Relaxed structures: Ti4AlGeC2

Biaxial strain was applied to Ti4AlGeC2 in the (0001) plane. Positive strain is tensile. Indices refer to the conventional cell of the ordered crystal (P-6m2). The atoms and the rest of the lattice relaxed, so that the only stress is the imposed one.

Ti4AlGeC2 (P-6m2), -1.2% biaxial strain in the (0001) plane, relaxed in PBE (Quantum ESPRESSO):
{"group": "P-6m2", "cell": {"a": 3.041, "c": 13.446}, "sites": [["Al", "1b", 0, 0, 0.5], ["C", "2i", "2/3", "1/3", 0.2446], ["Ge", "1c", "1/3", "2/3", 0], ["Ti", "2g", 0, 0, 0.1581], ["Ti", "2h", "1/3", "2/3", 0.3304]]}

Ti4AlGeC2 (P-6m2), +1.2% biaxial strain in the (0001) plane, relaxed in PBE (Quantum ESPRESSO):
{"group": "P-6m2", "cell": {"a": 3.115, "c": 13.288}, "sites": [["Al", "1b", 0, 0, 0.5], ["C", "2i", "2/3", "1/3", 0.2444], ["Ge", "1c", "1/3", "2/3", 0], ["Ti", "2g", 0, 0, 0.1585], ["Ti", "2h", "1/3", "2/3", 0.3297]]}

Ti4AlGeC2 (P-6m2), +2.4% biaxial strain in the (0001) plane, relaxed in PBE (Quantum ESPRESSO):
{"group": "P-6m2", "cell": {"a": 3.152, "c": 13.208}, "sites": [["Al", "1b", 0, 0, 0.5], ["C", "2i", "2/3", "1/3", 0.2443], ["Ge", "1c", "1/3", "2/3", 0], ["Ti", "2g", 0, 0, 0.1585], ["Ti", "2h", "1/3", "2/3", 0.3294]]}

Ti4AlGeC2 (P-6m2), +2.4% biaxial strain in the (0001) plane, other dimensions held, relaxed in PBE (Quantum ESPRESSO):
{"group": "P-6m2", "cell": {"a": 3.152, "c": 13.365}, "sites": [["Al", "1b", 0, 0, 0.5], ["C", "2i", "2/3", "1/3", 0.2442], ["Ge", "1c", "1/3", "2/3", 0], ["Ti", "2g", 0, 0, 0.1589], ["Ti", "2h", "1/3", "2/3", 0.3286]]}
